Relaxed structures: TaNbAs2P2

A uniaxial stress strained TaNbAs2P2 along [001]. Positive strain is tensile. Indices refer to the conventional cell of the ordered crystal (Cm). The atoms and the rest of the lattice relaxed, so that the only stress is the imposed one.

TaNbAs2P2 (Cm), relaxed in PBEsol (GPAW):
{"group": "Cm", "cell": {"a": 9.096, "b": 3.306, "c": 13.391, "beta": 96.91}, "sites": [["As", "2a", 0.1359, 0, 0.2622], ["As", "2a", 0.1502, 0, 0.5539], ["As", "2a", 0.3488, 0, 0.9461], ["As", "2a", 0.3644, 0.5, 0.738], ["Nb", "2a", 0.0592, 0.5, 0.4013], ["Nb", "2a", 0.4415, 0.5, 0.099], ["P", "2a", 0.1151, 0.5, 0.7641], ["P", "2a", 0.146, 0.5, 0.0512], ["P", "2a", 0.3545, 0.5, 0.449], ["P", "2a", 0.3853, 0, 0.2356], ["Ta", "2a", 0.0592, 0, 0.901], ["Ta", "2a", 0.4399, 0, 0.5985]]}

TaNbAs2P2 (Cm), +1% uniaxial strain along [001], relaxed in PBEsol (GPAW):
{"group": "Cm", "cell": {"a": 9.078, "b": 3.296, "c": 13.525, "beta": 97.03}, "sites": [["As", "2a", 0.1354, 0, 0.2623], ["As", "2a", 0.1503, 0, 0.5532], ["As", "2a", 0.3488, 0, 0.9467], ["As", "2a", 0.3647, 0.5, 0.7379], ["Nb", "2a", 0.0586, 0.5, 0.4013], ["Nb", "2a", 0.442, 0.5, 0.0989], ["P", "2a", 0.1148, 0.5, 0.7642], ["P", "2a", 0.146, 0.5, 0.0504], ["P", "2a", 0.3544, 0.5, 0.4498], ["P", "2a", 0.3858, 0, 0.2355], ["Ta", "2a", 0.0588, 0, 0.9009], ["Ta", "2a", 0.4405, 0, 0.5987]]}

TaNbAs2P2 (Cm), +2% uniaxial strain along [001], relaxed in PBEsol (GPAW):
{"group": "Cm", "cell": {"a": 9.064, "b": 3.285, "c": 13.659, "beta": 97.14}, "sites": [["As", "2a", 0.135, 0, 0.2624], ["As", "2a", 0.1505, 0, 0.5526], ["As", "2a", 0.3487, 0, 0.9473], ["As", "2a", 0.365, 0.5, 0.7379], ["Nb", "2a", 0.0582, 0.5, 0.4014], ["Nb", "2a", 0.4424, 0.5, 0.0989], ["P", "2a", 0.1143, 0.5, 0.7643], ["P", "2a", 0.146, 0.5, 0.0498], ["P", "2a", 0.3544, 0.5, 0.4505], ["P", "2a", 0.3863, 0, 0.2354], ["Ta", "2a", 0.0584, 0, 0.9008], ["Ta", "2a", 0.4408, 0, 0.5988]]}

TaNbAs2P2 (Cm), +3% uniaxial strain along [001], relaxed in PBEsol (GPAW):
{"group": "Cm", "cell": {"a": 9.044, "b": 3.276, "c": 13.793, "beta": 97.27}, "sites": [["As", "2a", 0.1345, 0, 0.2626], ["As", "2a", 0.1507, 0, 0.5518], ["As", "2a", 0.3486, 0, 0.9479], ["As", "2a", 0.3654, 0.5, 0.7378], ["Nb", "2a", 0.0577, 0.5, 0.4014], ["Nb", "2a", 0.4427, 0.5, 0.0988], ["P", "2a", 0.1138, 0.5, 0.7644], ["P", "2a", 0.1459, 0.5, 0.0491], ["P", "2a", 0.3544, 0.5, 0.4512], ["P", "2a", 0.387, 0, 0.2352], ["Ta", "2a", 0.058, 0, 0.9007], ["Ta", "2a", 0.4413, 0, 0.599]]}

TaNbAs2P2 (Cm), +3% uniaxial strain along [001], other dimensions held, relaxed in PBEsol (GPAW):
{"group": "Cm", "cell": {"a": 9.1, "b": 3.306, "c": 13.793, "beta": 97.12}, "sites": [["As", "2a", 0.1344, 0, 0.2625], ["As", "2a", 0.1502, 0, 0.5519], ["As", "2a", 0.349, 0, 0.9479], ["As", "2a", 0.3654, 0.5, 0.7378], ["Nb", "2a", 0.058, 0.5, 0.4015], ["Nb", "2a", 0.4426, 0.5, 0.0988], ["P", "2a", 0.1139, 0.5, 0.7645], ["P", "2a", 0.1453, 0.5, 0.0488], ["P", "2a", 0.3551, 0.5, 0.4515], ["P", "2a", 0.3869, 0, 0.2352], ["Ta", "2a", 0.0581, 0, 0.9007], ["Ta", "2a", 0.4412, 0, 0.5989]]}
